Relaxed structures from a DFT study of Re on B's site in BN (P63/mmc)

They can include metastable forms and reference structures, such as a clean host or a free molecule. Learned potentials proposed many of the starting structures, and made any amorphous part.

A periodic cell (B47N48Re, charge +3, atomic moments summing to 1 μB), relaxed in r2SCAN+rVV10:
96
Lattice="3.7508 -6.4965 6.5286 -7.5016 0 6.5286 -5.001 -8.662 0" pbc="T T T"
N -3.751 -3.594 1.517
N -1.25 -3.613 1.543
B -2.493 -2.894 1.505
N -2.517 -1.46 1.489
B -2.422 -7.206 1.603
N -2.5 -5.776 1.582
B -1.232 -5.051 1.562
B -3.699 -4.999 1.599
B 0.007 -2.912 1.58
N 0.002 -1.449 1.619
B -1.277 -0.794 1.563
B -3.711 -9.474 1.656
N -6.36 -7.999 1.682
N -3.634 -8.015 1.83
N -5.01 -5.632 1.86
Re -5.043 -7.246 2.725
N -5.001 -7.217 4.84
B -3.746 -12.275 4.899
N -2.498 -11.551 4.91
N -5 -11.55 4.915
B -7.515 -10.113 4.919
B -2.485 -10.118 4.924
N -8.753 -9.383 4.898
N -6.251 -9.386 4.95
N -1.247 -9.385 4.9
B -8.77 -7.945 4.911
B -1.232 -7.946 4.913
N -7.505 -7.216 4.948
N 0.003 -7.219 4.88
B 0.005 -5.775 4.887
N -1.249 -5.052 4.908
N 1.25 -5.052 4.89
B -6.256 -3.59 4.928
B -3.751 -3.593 4.935
B -1.251 -3.609 4.91
N -5.001 -2.885 4.908
N -2.5 -2.886 4.909
B -5.008 -1.441 4.889
B -4.999 -10.121 4.955
N -3.748 -9.387 4.961
B -6.301 -7.967 5.002
B -3.697 -7.968 5.007
N -2.494 -7.216 4.96
B -7.516 -5.764 4.952
B -2.487 -5.766 4.96
B -5 -5.713 5.014
N -6.254 -5.048 4.969
N -3.748 -5.048 4.974
B -0.016 -7.22 8.039
N -0.032 -5.775 8.045
B -3.835 -13.696 8.09
N -6.256 -12.271 8.127
N -3.758 -12.263 8.143
B -7.504 -11.553 8.143
B -5.028 -11.533 8.124
N -9.978 -10.139 8.119
N -7.498 -10.11 8.135
N -5.005 -10.099 8.126
N -2.518 -10.069 8.099
B -8.733 -9.401 8.121
B -6.254 -9.381 8.136
B -3.775 -9.355 8.113
B -1.258 -9.361 8.075
N -8.727 -7.949 8.093
N -6.246 -7.941 8.121
N -3.759 -7.926 8.113
N -1.257 -7.935 8.071
B -7.478 -7.216 8.117
B -5.005 -7.209 8.149
B -2.51 -7.211 8.114
N -7.501 -5.778 8.119
N -2.511 -5.777 8.131
B -6.25 -5.057 8.146
B -1.28 -5.046 8.104
N -6.25 -3.615 8.137
B -4.987 -2.92 8.135
B -2.566 -11.471 8.179
N -5.007 -5.773 8.15
B -3.756 -5.058 8.157
N -3.745 -3.621 8.151
B -7.507 -14.438 11.407
N -8.752 -13.715 11.418
N -6.253 -13.715 11.426
B -8.749 -12.276 11.414
B -6.254 -12.272 11.416
N -7.5 -11.55 11.416
N -5.001 -11.548 11.432
B -7.495 -10.108 11.404
B -5.002 -10.101 11.413
N -6.249 -9.384 11.397
N -3.751 -9.38 11.423
B -6.246 -7.941 11.394
B -3.753 -7.935 11.402
N -5 -7.217 11.401
N -2.501 -7.218 11.412
B -5 -5.775 11.403

A periodic cell (B47N48Re, charge -2), relaxed in r2SCAN+rVV10:
96
Lattice="3.7508 -6.4965 6.5286 -7.5016 0 6.5286 -5.001 -8.662 0" pbc="T T T"
N -2.504 -5.775 1.478
B -1.261 -5.059 1.543
N -3.749 -3.575 1.472
N -1.25 -3.607 1.539
B -2.503 -2.884 1.477
B 0.003 -2.872 1.544
N -2.527 -1.459 1.484
N -0.003 -1.44 1.477
B -3.738 -5.011 1.567
B -1.278 -0.751 1.58
N -4.937 -5.677 1.842
N -6.298 -8.041 1.859
Re -4.524 -7.484 2.626
B -3.723 -7.946 4.621
B -2.494 -10.114 4.825
N -3.747 -9.404 4.811
N -1.242 -9.381 4.812
B -1.232 -7.933 4.82
N -2.471 -7.202 4.818
B -3.741 -12.271 4.908
N -2.494 -11.551 4.889
N -4.996 -11.549 4.914
B -7.503 -10.096 4.947
B -4.992 -10.107 4.892
N -6.248 -9.384 4.937
B -6.261 -7.939 4.89
N -7.499 -7.213 4.908
N -5.007 -7.205 4.855
N 0.02 -7.216 4.869
B -7.495 -5.771 4.881
B -4.995 -5.756 4.87
B -2.481 -5.772 4.881
B 0.016 -5.772 4.891
N -6.244 -5.045 4.88
N -3.735 -5.045 4.909
N -1.235 -5.045 4.9
N 1.258 -5.049 4.912
B -6.24 -3.601 4.869
B -3.743 -3.604 4.899
B -1.242 -3.605 4.915
N -4.99 -2.883 4.879
N -2.492 -2.882 4.919
N -8.749 -9.378 4.99
B -8.766 -7.924 4.994
B -5.013 -1.43 4.979
N -9.987 -7.203 5.086
N -6.246 -0.73 5.075
N -11.141 -8.006 7.195
B -11.239 -9.297 7.923
B -10.069 -7.274 7.921
N -9.994 -10.097 8.138
N -2.499 -10.1 8.122
B -3.744 -9.383 8.148
B -1.255 -9.371 8.065
N -8.752 -7.948 8.129
N -3.758 -7.936 8.142
N -1.265 -7.928 8.079
B -2.51 -7.209 8.129
B -0.009 -7.215 8.082
N -7.504 -5.775 8.126
N -6.25 -3.605 8.133
N -6.239 -12.273 8.221
B -7.492 -11.551 8.217
B -4.973 -11.563 8.244
N -7.489 -10.111 8.207
N -4.991 -10.113 8.197
B -8.747 -9.384 8.156
B -6.244 -9.389 8.196
N -6.252 -7.943 8.181
B -7.519 -7.226 8.157
B -5.007 -7.215 8.172
N -5.006 -5.77 8.178
N -2.506 -5.767 8.158
N -0.003 -5.775 8.153
B -1.246 -5.054 8.183
B -6.259 -5.046 8.152
B -3.754 -5.044 8.193
N -3.749 -3.603 8.209
B -5.002 -2.864 8.174
B -3.72 -13.746 8.295
N -3.723 -12.285 8.315
B -2.457 -11.557 8.274
N -4.989 -11.544 11.396
B -7.494 -10.112 11.4
B -4.988 -10.104 11.384
N -6.24 -9.383 11.387
N -3.738 -9.383 11.383
B -6.227 -7.936 11.423
B -8.746 -12.288 11.525
B -6.241 -12.283 11.501
N -7.494 -11.548 11.483
B -3.724 -7.931 11.494
N -4.986 -7.213 11.494
B -4.976 -5.76 11.536
N -8.759 -13.702 11.651
B -7.5 -14.431 12.102

A periodic cell (B99N100Re, charge +2, atomic moments summing to 1.9 μB), relaxed in r2SCAN+rVV10:
200
Lattice="12.5026 0 0 6.2513 10.8276 0 0 0 13.0573" pbc="T T T"
N 3.774 0.718 1.567
N 6.248 0.721 1.577
N 8.721 0.718 1.558
B 5.016 1.449 1.573
B 7.479 1.449 1.57
B 2.565 1.452 1.647
B 9.93 1.451 1.641
N 2.502 2.89 1.65
N 5.001 2.89 1.602
N 7.495 2.89 1.601
N 9.994 2.89 1.649
B 3.764 3.619 1.603
B 6.248 3.615 1.607
B 8.731 3.619 1.605
B 11.208 3.665 1.645
B 13.789 3.664 1.645
N 3.751 5.055 1.597
N 6.247 5.053 1.622
N 8.745 5.055 1.601
N 11.239 5.079 1.562
N 13.759 5.078 1.56
B 5.002 5.772 1.603
B 7.494 5.772 1.606
B 9.985 5.788 1.571
B 12.499 5.793 1.562
B 15.013 5.788 1.566
N 4.998 7.215 1.595
N 7.498 7.215 1.6
N 10 7.219 1.577
N 12.499 7.223 1.578
N 14.999 7.219 1.57
B 6.248 7.921 1.601
B 8.753 7.921 1.572
B 11.249 7.94 1.576
B 13.749 7.94 1.571
B 16.245 7.922 1.564
N 6.248 9.379 1.646
N 8.765 9.362 1.566
N 11.253 9.381 1.583
N 13.745 9.381 1.576
N 16.233 9.363 1.555
B 7.526 10.043 1.644
B 17.472 10.043 1.639
B 10.014 10.096 1.568
B 12.499 10.105 1.576
B 14.983 10.096 1.557
N 1.361 0.656 1.828
N 11.134 0.656 1.821
N 12.499 3.019 1.829
Re 12.497 1.444 2.821
B 6.252 0.719 4.92
N 5.003 1.444 4.931
N 7.5 1.444 4.931
B 5.006 2.888 4.939
B 7.498 2.888 4.939
N 6.252 3.61 4.919
B 3.753 5.057 4.938
B 6.252 5.053 4.921
B 8.75 5.057 4.938
N 5.001 5.775 4.917
N 7.502 5.775 4.918
N 10.002 5.777 4.931
N 12.503 5.776 4.941
N 15.004 5.777 4.929
B 4.999 7.215 4.937
B 7.505 7.215 4.938
B 10.005 7.22 4.92
B 12.503 7.224 4.912
B 15.001 7.22 4.918
N 8.753 7.939 4.931
N 11.253 7.941 4.902
N 13.753 7.941 4.9
N 16.253 7.939 4.928
B 11.257 9.382 4.913
B 13.749 9.382 4.912
N 10.003 10.106 4.942
N 12.503 10.106 4.902
N 15.003 10.106 4.941
B 3.768 0.716 4.975
B 8.735 0.716 4.974
N 2.507 1.444 5.031
N 9.997 1.445 5.03
N 12.503 1.444 4.964
B 2.515 2.896 5.023
B 9.988 2.896 5.023
N 3.751 3.61 4.955
N 8.752 3.61 4.955
N 11.249 3.614 5.029
N 13.757 3.614 5.03
B 11.25 5.071 4.974
B 13.756 5.071 4.973
N 6.252 7.94 4.954
B 6.252 9.368 5.022
B 8.766 9.373 4.974
B 16.24 9.373 4.972
N 7.504 10.101 5.029
N 17.502 10.101 5.029
B 1.298 0.695 5.084
B 11.205 0.695 5.085
B 12.503 2.942 5.084
N 1.25 0.722 8.186
N 3.751 0.722 8.191
N 6.252 0.722 8.182
N 8.752 0.722 8.189
N 11.253 0.722 8.185
B 2.504 1.444 8.201
B 5.003 1.444 8.191
B 7.5 1.444 8.19
B 9.999 1.444 8.2
B 12.503 1.443 8.204
N 2.501 2.887 8.195
N 5.001 2.887 8.187
N 7.502 2.887 8.187
N 10.002 2.887 8.195
N 12.503 2.887 8.186
B 3.753 3.61 8.194
B 6.251 3.61 8.187
B 8.75 3.61 8.195
B 11.25 3.611 8.2
B 13.755 3.611 8.2
N 3.751 5.053 8.185
N 6.252 5.053 8.181
N 8.752 5.053 8.186
N 11.252 5.053 8.19
N 13.753 5.053 8.189
B 5.002 5.774 8.186
B 7.501 5.774 8.187
B 10.001 5.775 8.19
B 12.503 5.776 8.19
B 15.004 5.775 8.189
N 5.001 7.218 8.184
N 7.502 7.218 8.185
N 10.002 7.218 8.182
N 12.503 7.218 8.177
N 15.003 7.218 8.18
B 6.251 7.937 8.193
B 8.752 7.939 8.19
B 11.252 7.94 8.182
B 13.753 7.94 8.181
B 16.253 7.939 8.188
N 6.252 9.384 8.194
N 8.752 9.384 8.19
N 11.252 9.384 8.178
N 13.753 9.384 8.177
N 16.254 9.384 8.188
B 7.503 10.102 8.2
B 10.003 10.105 8.191
B 12.503 10.105 8.182
B 15.002 10.105 8.19
B 17.503 10.102 8.199
B 3.752 0.72 11.432
B 6.252 0.72 11.419
B 8.751 0.72 11.431
N 5.001 1.442 11.429
N 7.502 1.442 11.429
B 2.502 2.887 11.443
B 5.002 2.886 11.426
B 7.501 2.886 11.427
B 10.001 2.887 11.444
N 3.751 3.608 11.437
N 6.251 3.608 11.429
N 8.752 3.608 11.438
B 3.751 5.052 11.424
B 6.252 5.051 11.424
B 8.752 5.052 11.427
B 11.252 5.053 11.431
B 13.753 5.053 11.43
N 5.001 5.773 11.427
N 7.502 5.773 11.429
N 10.002 5.773 11.429
N 12.503 5.773 11.429
N 15.003 5.773 11.426
B 5.001 7.216 11.424
B 7.502 7.216 11.426
B 10.003 7.217 11.419
B 12.503 7.218 11.414
B 15.003 7.217 11.415
N 6.251 7.939 11.437
N 8.752 7.939 11.429
N 11.252 7.939 11.418
N 13.753 7.939 11.416
N 16.253 7.939 11.425
B 6.252 9.381 11.442
B 8.753 9.382 11.432
B 11.253 9.382 11.416
B 13.752 9.382 11.414
B 16.253 9.382 11.429
N 10.002 10.104 11.431
N 12.503 10.104 11.419
N 15.003 10.104 11.428
B 1.251 0.721 11.455
B 11.253 0.721 11.455
N 2.501 1.442 11.456
N 10.002 1.442 11.456
N 12.503 1.442 11.468
B 12.503 2.886 11.455
N 11.252 3.608 11.456
N 13.753 3.608 11.455
N 7.502 10.104 11.456
N 17.504 10.104 11.455

A periodic cell (B99N100Re), relaxed in r2SCAN+rVV10:
200
Lattice="12.5026 0 0 6.2513 10.8276 0 0 0 13.0573" pbc="T T T"
Re 12.505 1.443 0.201
N 1.378 0.648 1.291
N 11.125 0.648 1.292
N 12.503 3.037 1.289
B 2.543 1.433 1.54
B 9.96 1.434 1.538
B 13.766 3.65 1.543
B 11.24 3.652 1.538
B 7.532 10.074 1.538
B 17.476 10.075 1.542
N 2.503 2.888 1.559
N 10.001 2.889 1.551
N 6.253 9.382 1.554
N 3.776 0.718 1.731
N 8.728 0.719 1.734
B 5.013 1.445 1.735
B 7.492 1.446 1.735
N 5.003 2.889 1.696
N 7.501 2.889 1.692
B 3.751 3.609 1.663
B 6.252 3.611 1.69
B 8.752 3.61 1.654
N 3.754 5.053 1.703
N 6.252 5.053 1.676
N 8.75 5.054 1.691
N 11.243 5.076 1.735
N 13.764 5.075 1.739
B 5.003 5.774 1.697
B 7.501 5.774 1.689
B 9.996 5.783 1.734
B 12.504 5.784 1.746
B 15.011 5.783 1.745
N 5.003 7.216 1.702
N 7.502 7.216 1.693
B 6.252 7.94 1.659
B 8.757 7.93 1.734
B 16.251 7.93 1.744
N 8.768 9.364 1.732
N 16.241 9.364 1.739
B 10.011 10.101 1.739
B 14.997 10.101 1.745
N 6.252 0.719 1.754
N 10.005 7.22 1.752
N 12.504 7.222 1.762
N 15.003 7.219 1.765
B 11.256 7.941 1.758
B 13.753 7.941 1.766
N 11.257 9.381 1.756
N 13.751 9.381 1.762
B 12.504 10.103 1.759
B 1.25 0.723 4.872
B 3.751 0.723 4.915
B 6.252 0.723 4.939
B 8.753 0.723 4.914
B 11.253 0.723 4.872
N 2.501 1.444 4.89
N 5.002 1.444 4.931
N 7.502 1.445 4.929
N 10.002 1.444 4.887
N 12.503 1.444 4.858
B 2.501 2.888 4.896
B 5.002 2.888 4.924
B 7.502 2.888 4.921
B 10.003 2.888 4.891
B 12.503 2.887 4.873
N 3.751 3.61 4.916
N 6.252 3.61 4.927
N 8.752 3.61 4.911
N 11.253 3.61 4.888
N 13.753 3.61 4.891
B 3.751 5.053 4.926
B 6.252 5.054 4.927
B 8.752 5.054 4.921
B 11.253 5.053 4.914
B 13.753 5.053 4.918
N 5.001 5.775 4.93
N 7.502 5.775 4.927
N 10.002 5.775 4.929
N 12.503 5.775 4.931
N 15.003 5.775 4.935
B 5.001 7.219 4.925
B 7.501 7.219 4.923
B 10.002 7.219 4.938
B 12.503 7.219 4.948
B 15.003 7.219 4.942
N 6.251 7.941 4.914
N 8.752 7.941 4.93
N 16.253 7.941 4.934
B 6.251 9.386 4.894
B 8.752 9.385 4.914
B 11.252 9.385 4.947
B 13.753 9.385 4.947
B 16.254 9.385 4.916
N 7.501 10.106 4.889
N 10.002 10.107 4.93
N 15.003 10.107 4.93
N 17.504 10.107 4.889
N 11.252 7.941 4.95
N 13.753 7.941 4.953
N 12.503 10.106 4.95
N 1.248 0.721 8.116
N 8.748 0.721 8.149
N 11.249 0.721 8.115
B 2.499 1.443 8.133
B 9.999 1.442 8.13
B 12.5 1.443 8.109
N 2.498 2.887 8.137
N 10 2.886 8.134
N 12.501 2.887 8.116
B 11.25 3.609 8.131
B 13.751 3.609 8.133
N 11.251 5.053 8.149
N 6.249 9.383 8.137
B 7.499 10.105 8.133
B 17.5 10.104 8.132
N 3.749 0.721 8.15
N 6.248 0.721 8.17
B 4.998 1.443 8.161
B 7.498 1.443 8.16
N 4.999 2.887 8.164
N 7.499 2.887 8.161
B 3.749 3.609 8.155
B 6.249 3.609 8.166
B 8.75 3.608 8.152
N 3.749 5.053 8.164
N 6.25 5.053 8.17
N 8.75 5.052 8.161
N 13.751 5.053 8.151
B 4.999 5.774 8.167
B 7.5 5.774 8.165
B 10 5.774 8.16
B 12.501 5.774 8.158
B 15.001 5.775 8.162
N 4.999 7.218 8.164
N 7.5 7.218 8.163
N 10 7.217 8.17
N 12.5 7.218 8.176
N 15 7.218 8.172
B 6.249 7.939 8.155
B 8.75 7.939 8.161
B 11.25 7.94 8.174
B 13.75 7.94 8.175
B 16.251 7.94 8.162
N 8.749 9.383 8.15
N 11.249 9.383 8.175
N 13.75 9.383 8.175
N 16.25 9.383 8.15
B 9.999 10.104 8.158
B 12.499 10.105 8.174
B 15 10.105 8.157
N 12.502 1.445 11.098
B 1.267 0.712 11.3
B 11.233 0.713 11.297
N 2.513 1.451 11.315
N 9.988 1.451 11.312
B 2.512 2.895 11.327
B 9.988 2.896 11.324
B 12.502 2.909 11.296
N 11.239 3.618 11.312
N 13.764 3.618 11.314
B 6.25 9.371 11.328
N 7.501 10.092 11.316
N 17.502 10.092 11.315
B 3.755 0.723 11.401
B 8.745 0.724 11.4
N 5.002 1.445 11.438
N 7.498 1.445 11.437
B 5.003 2.889 11.424
B 7.497 2.889 11.422
N 3.755 3.613 11.39
N 6.25 3.611 11.441
N 8.745 3.613 11.386
B 3.752 5.056 11.427
B 6.25 5.054 11.442
B 8.749 5.056 11.423
B 11.248 5.058 11.4
B 13.755 5.058 11.402
N 5 5.775 11.445
N 7.5 5.775 11.442
N 9.999 5.777 11.438
N 12.501 5.775 11.438
N 15.004 5.777 11.443
B 4.999 7.216 11.428
B 7.502 7.216 11.426
N 6.25 7.935 11.392
N 8.751 7.939 11.44
N 16.252 7.939 11.443
B 8.753 9.38 11.402
B 16.25 9.38 11.403
N 10.001 10.107 11.438
N 15.002 10.107 11.439
B 6.25 0.723 11.459
B 10.001 7.22 11.46
B 12.502 7.219 11.476
B 15.002 7.219 11.463
N 11.251 7.941 11.482
N 13.752 7.941 11.484
B 11.252 9.385 11.475
B 13.752 9.385 11.476
N 12.502 10.107 11.481

A periodic cell (B99N100Re, charge -2), relaxed in r2SCAN+rVV10:
200
Lattice="12.5026 0 0 6.2513 10.8276 0 0 0 13.0573" pbc="T T T"
Re 12.493 1.436 0.127
N 1.32 0.682 1.511
N 11.179 0.68 1.502
N 12.503 2.974 1.497
B 2.5 1.428 1.631
B 10.001 1.428 1.626
N 2.505 2.892 1.599
N 9.995 2.892 1.591
B 3.742 3.605 1.642
B 6.25 3.609 1.65
B 8.758 3.606 1.637
B 11.265 3.619 1.624
B 13.738 3.62 1.629
N 6.25 5.054 1.634
B 7.501 5.776 1.65
B 6.251 7.95 1.64
N 6.25 9.378 1.595
B 7.515 10.114 1.631
B 17.487 10.114 1.629
N 6.25 0.722 1.718
B 5.002 1.442 1.711
B 7.499 1.443 1.712
N 5.003 2.888 1.667
N 7.497 2.889 1.664
N 3.751 5.055 1.671
N 8.749 5.056 1.665
B 4.998 5.777 1.653
B 10.002 5.777 1.712
B 12.501 5.779 1.746
B 15.002 5.778 1.717
N 4.999 7.217 1.669
N 7.503 7.217 1.666
N 10.002 7.219 1.72
N 12.502 7.225 1.736
N 15 7.22 1.726
B 8.754 7.941 1.712
B 11.251 7.941 1.726
B 13.751 7.941 1.729
B 16.25 7.94 1.717
N 11.257 9.381 1.731
N 13.747 9.382 1.735
B 10.005 10.104 1.743
B 12.502 10.107 1.725
B 14.999 10.105 1.747
N 3.768 0.718 1.756
N 8.733 0.719 1.758
N 11.245 5.071 1.757
N 13.758 5.072 1.761
N 8.763 9.371 1.756
N 16.24 9.37 1.761
B 1.249 0.725 4.87
B 3.75 0.724 4.904
B 6.253 0.724 4.921
B 8.756 0.725 4.905
B 11.257 0.725 4.871
N 2.502 1.445 4.892
N 5.003 1.446 4.919
N 7.503 1.446 4.919
N 10.003 1.445 4.893
N 12.504 1.445 4.893
B 2.5 2.888 4.889
B 5.002 2.889 4.906
B 7.504 2.889 4.906
B 10.006 2.888 4.888
B 12.504 2.885 4.871
N 3.753 3.611 4.905
N 6.253 3.611 4.91
N 8.753 3.611 4.904
N 11.253 3.611 4.892
N 13.755 3.61 4.892
B 3.752 5.053 4.907
B 6.253 5.054 4.905
B 8.754 5.054 4.905
B 11.254 5.051 4.904
B 13.754 5.051 4.905
N 5.003 5.776 4.912
N 7.503 5.776 4.91
N 10.003 5.776 4.919
N 12.504 5.776 4.922
N 15.005 5.776 4.921
B 5.003 7.22 4.908
B 7.502 7.221 4.906
B 10.003 7.219 4.921
B 12.504 7.218 4.928
B 15.005 7.219 4.923
N 6.253 7.941 4.906
N 8.753 7.941 4.919
N 11.254 7.941 4.934
N 13.754 7.941 4.936
N 16.255 7.941 4.921
B 6.253 9.388 4.89
B 8.751 9.387 4.904
B 11.253 9.386 4.928
B 13.755 9.386 4.929
B 16.257 9.387 4.906
N 7.503 10.107 4.892
N 10.004 10.107 4.921
N 12.504 10.107 4.935
N 15.004 10.107 4.923
N 17.505 10.107 4.894
N 1.251 0.722 8.133
N 3.752 0.722 8.137
N 6.252 0.722 8.145
N 8.751 0.722 8.138
N 11.252 0.722 8.134
B 2.498 1.443 8.145
B 5 1.443 8.144
B 7.503 1.443 8.144
B 10.005 1.443 8.145
B 12.503 1.444 8.146
N 2.501 2.888 8.134
N 5.001 2.888 8.139
N 7.502 2.888 8.139
N 10.002 2.888 8.134
N 12.503 2.888 8.134
B 3.749 3.608 8.141
B 6.252 3.609 8.143
B 8.754 3.608 8.14
B 11.255 3.608 8.145
B 13.751 3.608 8.145
N 3.751 5.053 8.14
N 6.252 5.053 8.141
N 8.752 5.054 8.138
N 11.253 5.054 8.138
N 13.753 5.054 8.138
B 5.001 5.775 8.143
B 7.503 5.776 8.143
B 10.004 5.775 8.144
B 12.503 5.774 8.146
B 15.002 5.774 8.146
N 5.001 7.219 8.14
N 7.502 7.219 8.139
N 10.003 7.219 8.145
N 15.003 7.219 8.147
B 6.252 7.943 8.142
B 8.752 7.942 8.145
B 16.253 7.942 8.146
N 6.252 9.384 8.134
N 8.753 9.384 8.138
N 11.253 9.384 8.15
N 16.253 9.384 8.139
B 7.501 10.109 8.145
B 10.002 10.107 8.145
B 15.004 10.107 8.146
B 17.504 10.109 8.146
N 12.503 7.219 8.151
B 11.253 7.941 8.153
B 13.753 7.941 8.154
N 13.753 9.384 8.151
B 12.503 10.106 8.153
N 12.502 1.443 11.139
N 2.53 1.455 11.298
N 9.973 1.455 11.302
B 2.511 2.894 11.305
B 9.991 2.894 11.306
N 3.764 3.617 11.334
N 8.738 3.618 11.334
N 11.229 3.628 11.303
N 13.777 3.629 11.303
N 6.251 7.925 11.337
B 6.251 9.372 11.308
N 7.506 10.076 11.302
N 17.498 10.075 11.305
B 3.752 0.73 11.363
B 6.251 0.723 11.412
B 8.751 0.73 11.366
N 5.009 1.446 11.382
N 7.493 1.446 11.383
B 5.004 2.888 11.374
B 7.498 2.889 11.374
N 6.251 3.612 11.393
B 11.245 5.05 11.366
B 3.753 5.056 11.376
B 6.252 5.053 11.398
B 8.749 5.056 11.375
B 13.761 5.05 11.367
N 5.003 5.773 11.396
N 7.499 5.774 11.394
N 9.996 5.781 11.384
N 12.502 5.776 11.406
N 15.009 5.781 11.385
B 5 7.215 11.378
B 7.503 7.216 11.377
B 10.001 7.218 11.413
B 12.502 7.213 11.442
B 15.004 7.218 11.415
N 8.754 7.933 11.384
N 11.253 7.941 11.443
N 13.752 7.941 11.445
N 16.251 7.932 11.387
B 8.745 9.38 11.365
B 11.248 9.386 11.44
B 13.757 9.386 11.442
B 16.259 9.379 11.368
N 10.003 10.105 11.403
N 12.502 10.105 11.442
N 15.002 10.105 11.406
B 1.268 0.713 11.473
B 11.236 0.713 11.475
B 12.503 2.906 11.476

A periodic cell (B99N100Re, charge -1, atomic moments summing to 0.9 μB), relaxed in r2SCAN+rVV10:
200
Lattice="12.5026 0 0 6.2513 10.8276 0 0 0 13.0573" pbc="T T T"
Re 12.668 1.351 0.151
N 11.124 0.613 1.161
N 12.531 3.053 1.162
B 9.986 1.419 1.416
N 10.009 2.883 1.429
B 11.264 3.636 1.415
B 13.756 3.653 1.527
B 17.466 10.08 1.526
N 2.503 2.897 1.617
B 8.767 3.601 1.587
N 6.244 9.375 1.613
N 1.307 0.688 1.666
N 8.738 0.718 1.688
B 2.507 1.44 1.716
B 7.502 1.444 1.705
N 5.004 2.89 1.712
N 7.506 2.888 1.659
B 3.748 3.611 1.682
B 6.255 3.609 1.682
N 8.753 5.049 1.658
N 3.75 5.057 1.706
N 6.251 5.053 1.671
N 11.248 5.067 1.683
B 4.999 5.775 1.694
B 7.503 5.771 1.682
B 10.002 5.774 1.703
B 12.498 5.786 1.733
N 4.996 7.216 1.706
N 7.501 7.214 1.713
B 6.248 7.94 1.681
B 7.507 10.1 1.715
B 14.992 10.104 1.734
N 3.766 0.725 1.799
N 6.252 0.724 1.754
B 5.006 1.447 1.754
N 13.757 5.081 1.752
B 15.003 5.784 1.759
N 10.001 7.216 1.754
N 12.495 7.228 1.769
N 14.996 7.222 1.78
B 8.752 7.934 1.754
B 11.246 7.944 1.767
B 13.746 7.944 1.777
B 16.245 7.935 1.756
N 8.756 9.369 1.8
N 11.249 9.386 1.78
N 13.741 9.385 1.772
N 16.23 9.366 1.756
B 9.998 10.107 1.796
B 12.496 10.109 1.768
B 1.25 0.724 4.871
B 3.751 0.724 4.927
B 6.253 0.724 4.94
B 8.755 0.724 4.9
B 11.256 0.724 4.86
N 2.502 1.445 4.901
N 5.003 1.445 4.94
N 7.503 1.445 4.922
N 10.004 1.445 4.869
N 12.504 1.445 4.861
B 2.501 2.888 4.896
B 5.003 2.889 4.925
B 7.504 2.889 4.91
B 10.005 2.888 4.87
B 12.504 2.887 4.86
N 3.753 3.611 4.92
N 6.253 3.611 4.925
N 8.754 3.61 4.896
N 11.254 3.61 4.868
N 13.755 3.61 4.886
B 3.752 5.054 4.924
B 6.253 5.054 4.923
B 8.754 5.053 4.91
B 11.254 5.053 4.9
B 13.754 5.052 4.909
N 5.003 5.776 4.93
N 7.503 5.776 4.924
N 10.004 5.775 4.922
N 12.504 5.776 4.926
N 15.005 5.776 4.933
B 5.003 7.22 4.925
B 7.503 7.22 4.925
B 10.003 7.219 4.94
B 12.504 7.219 4.947
B 15.005 7.219 4.941
N 6.253 7.941 4.919
N 8.753 7.941 4.94
N 16.255 7.941 4.934
B 6.253 9.387 4.896
B 8.752 9.386 4.926
B 13.755 9.386 4.948
B 16.256 9.386 4.91
N 7.503 10.107 4.901
N 10.003 10.107 4.947
N 15.005 10.107 4.926
N 17.505 10.107 4.886
N 11.254 7.941 4.957
N 13.754 7.941 4.956
B 11.253 9.385 4.956
N 12.504 10.107 4.958
N 1.248 0.721 8.107
N 3.748 0.721 8.145
N 8.747 0.722 8.14
N 11.249 0.722 8.099
B 2.496 1.443 8.129
B 9.999 1.442 8.124
B 12.499 1.444 8.104
N 2.497 2.887 8.129
N 10 2.886 8.123
N 12.499 2.888 8.099
B 8.751 3.608 8.147
B 11.25 3.609 8.124
B 13.748 3.609 8.126
N 11.25 5.054 8.139
N 13.751 5.053 8.14
N 6.248 9.385 8.13
N 8.749 9.383 8.146
N 16.249 9.384 8.142
B 7.498 10.107 8.131
B 17.499 10.107 8.127
N 6.247 0.722 8.166
B 4.997 1.444 8.158
B 7.498 1.443 8.155
N 4.999 2.888 8.159
N 7.5 2.888 8.155
B 3.747 3.608 8.15
B 6.249 3.609 8.162
N 3.748 5.053 8.158
N 6.249 5.053 8.165
N 8.749 5.053 8.154
B 4.998 5.775 8.163
B 7.499 5.775 8.161
B 10 5.774 8.155
B 12.5 5.774 8.151
B 15 5.774 8.157
N 4.998 7.219 8.158
N 7.499 7.219 8.158
N 10 7.218 8.165
N 12.5 7.219 8.17
N 15 7.218 8.165
B 6.248 7.942 8.151
B 8.749 7.94 8.158
B 11.25 7.94 8.171
B 13.75 7.94 8.171
B 16.25 7.941 8.157
N 11.249 9.384 8.172
N 13.749 9.384 8.17
B 9.999 10.105 8.155
B 12.499 10.106 8.171
B 15 10.106 8.152
N 12.497 1.448 11.024
B 1.255 0.721 11.307
B 11.254 0.728 11.338
N 2.516 1.459 11.312
N 9.986 1.452 11.312
B 2.509 2.903 11.321
B 9.995 2.893 11.328
B 12.499 2.885 11.338
N 11.238 3.62 11.313
N 13.766 3.623 11.297
B 6.243 9.371 11.321
N 7.497 10.086 11.313
N 17.499 10.089 11.296
B 3.752 0.728 11.41
B 8.754 0.727 11.395
N 5.003 1.447 11.441
N 7.499 1.447 11.427
B 5.004 2.891 11.422
B 7.501 2.889 11.412
N 3.759 3.616 11.383
N 6.251 3.612 11.432
N 8.744 3.615 11.37
B 11.25 5.05 11.396
B 3.752 5.057 11.42
B 6.252 5.054 11.435
B 8.751 5.055 11.412
B 13.755 5.052 11.393
N 5.002 5.775 11.437
N 7.5 5.775 11.432
N 10 5.777 11.428
N 12.503 5.777 11.433
N 15.006 5.778 11.433
B 4.999 7.217 11.421
B 7.501 7.217 11.422
N 6.25 7.932 11.383
N 8.751 7.938 11.442
N 16.253 7.938 11.433
B 8.748 9.381 11.411
B 16.256 9.385 11.393
N 10 10.108 11.448
N 15.002 10.106 11.432
B 6.253 0.725 11.46
B 10.002 7.218 11.462
B 12.504 7.217 11.478
B 15.005 7.219 11.459
N 11.251 7.941 11.488
N 13.754 7.941 11.485
B 11.251 9.386 11.485
B 13.755 9.386 11.478
N 12.502 10.108 11.487
